Relaxed structures: PbSn

Films of PbSn with (11-20) faces were cut to different thicknesses. Each has the bulk's composition, and bare surfaces. Indices refer to the conventional cell of the ordered crystal (R-3m). On the cubic axes of the simpler crystal in which Sn and Pb aren't told apart, (11-20) is of the type {110}. The in-plane lattice was held at the bulk's, and all atoms relaxed.

PbSn (R-3m), relaxed in PBEsol (Quantum ESPRESSO):
{"group": "R-3m", "cell": {"a": 3.431, "c": 16.686}, "sites": [["Pb", "3b", 0, 0, 0.5], ["Sn", "3a", 0, 0, 0]]}

The (11-20) surface of PbSn (R-3m), 5.1 Å film, relaxed in PBEsol (Quantum ESPRESSO):
6
Lattice="5.9039 -0.0327 0 -1.9631 5.6095 0 0 0 16.4026" pbc="T T F"
Pb 2.952 -0.016 6.573
Sn -0.982 2.805 6.683
Sn 0 0 8.201
Pb 1.97 2.788 8.201
Sn -0.982 2.805 9.719
Pb 2.952 -0.016 9.83

The (11-20) surface of PbSn (R-3m), 6.8 Å film, relaxed in PBEsol (Quantum ESPRESSO):
8
Lattice="5.9039 -0.0327 0 -1.9631 5.6095 0 0 0 18.1039" pbc="T T F"
Pb 2.952 -0.016 6.684
Sn -0.982 2.805 7
Sn 0 0 8.096
Pb 1.97 2.788 8.206
Pb 2.952 -0.016 9.898
Sn -0.982 2.805 10.008
Sn 0 0 11.104
Pb 1.97 2.788 11.42

The (11-20) surface of PbSn (R-3m), 8.5 Å film, relaxed in PBEsol (Quantum ESPRESSO):
10
Lattice="5.9039 -0.0327 0 -1.9631 5.6095 0 0 0 19.8052" pbc="T T F"
Pb 2.952 -0.016 6.608
Sn -0.982 2.805 6.809
Sn 0 0 8.176
Pb 1.97 2.788 8.166
Pb 2.952 -0.016 9.903
Sn -0.982 2.805 9.903
Sn 0 0 11.63
Pb 1.97 2.788 11.639
Sn -0.982 2.805 12.997
Pb 2.952 -0.016 13.197

The (11-20) surface of PbSn (R-3m), 10.2 Å film, relaxed in PBEsol (Quantum ESPRESSO):
12
Lattice="5.9039 -0.0327 0 -1.9631 5.6095 0 0 0 21.5065" pbc="T T F"
Pb 2.952 -0.016 6.584
Sn -0.982 2.805 6.993
Sn 0 0 8.034
Pb 1.97 2.788 8.166
Pb 2.952 -0.016 9.903
Sn -0.982 2.805 10.208
Sn 0 0 11.299
Pb 1.97 2.788 11.603
Pb 2.952 -0.016 13.34
Sn -0.982 2.805 13.473
Sn 0 0 14.514
Pb 1.97 2.788 14.923
